Crystal record: In5AlN4P2 (R3)

This crystal was derived from Ga5AlN4P2 (R3; itself made from GaN by substitution) by replacing Ga by In.

The geometry is from r2SCAN (VASP, 520 eV cutoff) under symmetry constraints. Values from PBEsol (VASP), the machine-learned potential PET-OMAD-S and rMS-RPBEl (VASP) follow a separate relaxation.

Computing times, on virtual CPUs of a shared Intel Xeon server
Method | k-points | One run
r2SCAN (VASP) | 7×7×7 | 5 min on 8 CPUs
PBEsol (VASP) | 7×7×7 | 2.4 min on 6 CPUs
revTPSS (VASP) | 7×7×7 | 5.2 min on 6 CPUs
rMS-RPBEl (VASP) | 7×7×7 | 2.2 min on 16 CPUs
HSE06 (VASP) | 6×6×6 | 53 min on 16 CPUs
PET-OMAD-S | n/a | under 1 s on 1 CPU
One run is the wall time to compute the 12-atom cell from scratch, at fixed geometry with those k-points, plus any analysis of its bands, orbitals and charges, which differs between methods. HSE06 (VASP) takes its exact exchange from every second k-point along each axis.

The formation energy's elemental references include orthorhombic P. rMS-RPBEl is a regularised meta-GGA “made simple”, meant for molecules on metals. The density of states is a broadened average over interpolated bands, and can be 20% or more from the value at the Fermi level itself.

data_In5AlN4P2
_symmetry_space_group_name_H-M 'R3'
_symmetry_Int_Tables_number 146
_cell_length_a 6.32
_cell_length_b 6.32
_cell_length_c 18.335
_cell_angle_alpha 90
_cell_angle_beta 90
_cell_angle_gamma 120
loop_
_atom_site_label
_atom_site_fract_x
_atom_site_fract_y
_atom_site_fract_z
N1 0.0235 0.6638 0.1271
N2 0 0 0.961
Al1 0 0 0.4808
P1 0 0 0.6106
P2 0 0 0.2923
In1 0.3153 0.3016 0.0087
In2 0 0 0.1591
In3 0 0 0.8388

Property | Method and value
Formation energy (eV/atom) | r2SCAN gives −0.184, PBEsol gives −0.079, PET-OMAD-S gives −0.073
Volume per atom (Å³) | r2SCAN gives 17.62, PBEsol gives 17.43, PET-OMAD-S gives 17.48, rMS-RPBEl gives 18.00
Bulk modulus (GPa) | PET-OMAD-S gives 100
Density of states within 0.4 eV of E_F (states/eV per atom) | r2SCAN gives 0.09, PBEsol gives 0.11, rMS-RPBEl gives 0.10

It has no band gap in r2SCAN, and the states at the Fermi level are mainly P p and N p. It has none in HSE06 either.

At 0 K, PET-OMAD-S finds no imaginary vibration at the zone centre.